Crystal record: Y2Sc2O (P4/mmm)

The starting structure is a calculated one from the Alexandria database (agm005942221).

The DFT code relaxed the cell in PBEsol, with the DFT code's soft PAW datasets, plane waves to 420 eV, Gaussian smearing of 0.1 eV. A copy was also relaxed with the machine-learned potential MACE-MPA-0.

Computing times, on virtual CPUs of a shared AMD EPYC server
Method | k-points | One run
PBEsol | 8×8×9 | 22 s on 1 CPU
r2SCAN | 8×8×9 | 34 s on 1 CPU
HSE06 | 7×7×7 | 40 s on 4 CPUs
MACE-MPA-0 | n/a | under 1 s on 1 CPU
One run is the wall time to compute the 5-atom cell from scratch, at fixed geometry with those k-points, plus any analysis of its bands, orbitals and charges, which differs between methods.

The plasma energy is the unscreened one, from the bands' slopes on the Fermi surface, which was sampled on a fine grid of its own, and not on the k-mesh. It is not the plasmon's energy, which is shifted by transitions between bands. Among metals that have been measured, Drude fits to optical data mostly come within 10% of such values for simple and noble metals. They are up to about 40% lower for transition metals and their compounds, and lower still for strongly correlated ones. The mean over directions is a root mean square. The resistivity is only the part that phonons cause in a perfect, ordered crystal, by the Boltzmann equation with harmonic phonons and no thermal expansion. In tests, half of 74 compounds measured 1.1 to 2 times r2SCAN's value, or 1.2 to 2.1 times PBEsol's, in part from their defects. A quarter measured more, carbides often several times as much, and a few about a third less than was computed. Oxides are less sure: in IrO₂, both functionals give only about a quarter of a clean crystal's value. The mean over directions is the inverse of the mean conductivity, and is near a polycrystal's value.

The crystal is tetragonal (P4/mmm). Its primitive cell in fractional coordinates:
a, b, c = 4.953, 4.953, 4.246 Å; α, β, γ = 90°, 90°, 90°
O 0 0 0.5
Sc 0 0 0
Sc 0.5 0.5 0
Y 0 0.5 0.5
Y 0.5 0 0.5

Property | Method and value
Formation energy (eV/atom) | PBEsol gives −1.200, MACE-MPA-0 gives −1.184
Volume per atom (Å³) | PBEsol gives 20.83, MACE-MPA-0 gives 21.89
Resistivity from phonons at 300 K (mean over directions), in μΩ cm | PBEsol gives 44.5
Drude plasma energy (mean over directions), in eV | PBEsol gives 3.52

It has no band gap in PBEsol, and the states at the Fermi level are mainly Sc d and Y d. It has none in HSE06 either.

At 0 K, PBEsol finds no imaginary vibration in a supercell of 60 atoms.